Relaxed structures: CdIn2GeAs4

In CdIn2GeAs4, a fraction x of the As atoms was replaced by Sb. Every composition used one cell of 8 atoms with 4 of these sites, and the atoms and the lattice relaxed.

CdIn2GeAs4 (I-42m), relaxed in PBEsol (our DFT code):
{"group": "I-42m", "cell": {"a": 6.019, "c": 11.735}, "sites": [["As", "8i", 0.2366, 0.2366, 0.6188], ["Cd", "2a", 0, 0, 0], ["Ge", "2b", 0, 0, 0.5], ["In", "4d", 0, 0.5, 0.25]]}

CdIn2GeAs4 (I-42m), relaxed in B1WC (VASP):
{"group": "I-42m", "cell": {"a": 5.967, "c": 11.683}, "sites": [["As", "8i", 0.2353, 0.2353, 0.619], ["Cd", "2a", 0, 0, 0], ["Ge", "2b", 0, 0, 0.5], ["In", "4d", 0, 0.5, 0.25]]}

CdIn2GeAs4 (I-42m), relaxed in LDA (CP2K):
{"group": "I-42m", "cell": {"a": 5.969, "c": 11.661}, "sites": [["As", "8i", 0.2363, 0.2363, 0.6186], ["Cd", "2a", 0, 0, 0], ["Ge", "2b", 0, 0, 0.5], ["In", "4d", 0, 0.5, 0.25]]}

CdIn2GeSbAs3 (Cm), relaxed in HSE06 (VASP):
{"group": "Cm", "cell": {"a": 8.683, "b": 8.682, "c": 7.362, "beta": 125.4}, "sites": [["As", "2a", 0.3822, 0, 0.2383], ["As", "4b", 0.379, 0.2339, 0.7612], ["Cd", "2a", 0.0079, 0, 0.9914], ["Ge", "2a", 0.4857, 0, 0.9922], ["In", "4b", 0.0051, 0.2607, 0.5086], ["Sb", "2a", 0.3559, 0.5, 0.2384]]}

CdIn2GeSb2As2 (Fmm2), relaxed in SG4 (VASP):
{"group": "Fmm2", "cell": {"a": 8.79, "b": 8.81, "c": 12.198}, "sites": [["As", "8d", 0.2345, 0, 0.6194], ["Cd", "4a", 0, 0, 0.0109], ["Ge", "4a", 0, 0, 0.5071], ["In", "8b", 0.25, 0.25, 0.2405], ["Sb", "8c", 0, 0.2414, 0.3811]]}

CdIn2GeSb2As2 (Fmm2), relaxed in r2SCAN (our DFT code):
{"group": "Fmm2", "cell": {"a": 8.861, "b": 8.864, "c": 12.248}, "sites": [["As", "8c", 0, 0.2335, 0.3806], ["Cd", "4a", 0, 0, 0.99], ["Ge", "4a", 0, 0, 0.4923], ["In", "8b", 0.25, 0.25, 0.2591], ["Sb", "8d", 0.24, 0, 0.6192]]}

CdIn2GeSb2As2 (Fmm2), relaxed in B1WC (VASP):
{"group": "Fmm2", "cell": {"a": 8.744, "b": 8.764, "c": 12.158}, "sites": [["As", "8d", 0.2343, 0, 0.6197], ["Cd", "4a", 0, 0, 0.0102], ["Ge", "4a", 0, 0, 0.5073], ["In", "8b", 0.25, 0.25, 0.2407], ["Sb", "8c", 0, 0.2408, 0.3809]]}

CdIn2GeSb2As2 (Fmm2), relaxed in HSE06 (VASP):
{"group": "Fmm2", "cell": {"a": 8.829, "b": 8.857, "c": 12.243}, "sites": [["As", "8c", 0, 0.2334, 0.3806], ["Cd", "4a", 0, 0, 0.9913], ["Ge", "4a", 0, 0, 0.4916], ["In", "8b", 0.25, 0.25, 0.2586], ["Sb", "8d", 0.239, 0, 0.6194]]}

CdIn2GeSb2As2 (Fmm2), relaxed in LDA (CP2K):
{"group": "Fmm2", "cell": {"a": 8.717, "b": 8.741, "c": 12.129}, "sites": [["As", "8d", 0.2354, 0, 0.6192], ["Cd", "4a", 0, 0, 0.0101], ["Ge", "4a", 0, 0, 0.5072], ["In", "8b", 0.25, 0.25, 0.2411], ["Sb", "8c", 0, 0.241, 0.3811]]}

CdIn2GeSb3As (Cm), relaxed in r2SCAN (our DFT code):
{"group": "Cm", "cell": {"a": 9.022, "b": 9.018, "c": 7.66, "beta": 125.58}, "sites": [["As", "2a", 0.3827, 0, 0.2387], ["Cd", "2a", 0.0174, 0, 0.0099], ["Ge", "2a", 0.4923, 0, 0.008], ["In", "4b", 0.4962, 0.2383, 0.4909], ["Sb", "2a", 0.3558, 0.5, 0.2393], ["Sb", "4b", 0.3797, 0.2395, 0.7611]]}

CdIn2GeSb3As (Cm), relaxed in HSE06 (VASP):
{"group": "Cm", "cell": {"a": 8.988, "b": 8.977, "c": 7.651, "beta": 125.35}, "sites": [["As", "2a", 0.3833, 0, 0.2394], ["Cd", "2a", 0.017, 0, 0.0089], ["Ge", "2a", 0.4926, 0, 0.0083], ["In", "4b", 0.4967, 0.2387, 0.4913], ["Sb", "2a", 0.355, 0.5, 0.2392], ["Sb", "4b", 0.3793, 0.2389, 0.7608]]}

CdIn2GeSb4 (I-42m), relaxed in PBEsol (our DFT code):
{"group": "I-42m", "cell": {"a": 6.439, "c": 12.658}, "sites": [["Cd", "2a", 0, 0, 0], ["Ge", "2b", 0, 0, 0.5], ["In", "4d", 0, 0.5, 0.25], ["Sb", "8i", 0.2403, 0.2403, 0.6195]]}

CdIn2GeSb4 (I-42m), relaxed in SG4 (VASP):
{"group": "I-42m", "cell": {"a": 6.436, "c": 12.63}, "sites": [["Cd", "2a", 0, 0, 0], ["Ge", "2b", 0, 0, 0.5], ["In", "4d", 0, 0.5, 0.25], ["Sb", "8i", 0.24, 0.24, 0.6194]]}

CdIn2GeSb4 (I-42m), relaxed in B1WC (VASP):
{"group": "I-42m", "cell": {"a": 6.407, "c": 12.584}, "sites": [["Cd", "2a", 0, 0, 0], ["Ge", "2b", 0, 0, 0.5], ["In", "4d", 0, 0.5, 0.25], ["Sb", "8i", 0.2396, 0.2396, 0.6197]]}

CdIn2GeSb4 (I-42m), relaxed in HSE06 (VASP):
{"group": "I-42m", "cell": {"a": 6.452, "c": 12.744}, "sites": [["Cd", "2a", 0, 0, 0], ["Ge", "2b", 0, 0, 0.5], ["In", "4d", 0, 0.5, 0.25], ["Sb", "8i", 0.2385, 0.2385, 0.6198]]}

CdIn2GeSb4 (I-42m), relaxed in LDA (CP2K):
{"group": "I-42m", "cell": {"a": 6.38, "c": 12.558}, "sites": [["Cd", "2a", 0, 0, 0], ["Ge", "2b", 0, 0, 0.5], ["In", "4d", 0, 0.5, 0.25], ["Sb", "8i", 0.2402, 0.2402, 0.6196]]}
